Relaxed structures: Sr2RuCoO6

In Sr2RuCoO6, every Sr atom was replaced by Ca or Ba. Each began in the structure of Sr2RuCoO6, and the atoms and the lattice relaxed within its symmetry.

Ba2RuCoO6 (C2/m), held on the lattice of Sr2RuCoO6, spin-polarized, relaxed in PBEsol (VASP):
{"group": "C2/m", "cell": {"a": 9.384, "b": 5.382, "c": 5.481, "beta": 125.7}, "sites": [["Ba", "4i", 0.2494, 0.5, 0.2493], ["Co", "2a", 0, 0, 0], ["O", "4i", 0.2482, 0, 0.2482], ["O", "8j", 0, 0.2486, 0.2495], ["Ru", "2d", 0, 0.5, 0.5]]}
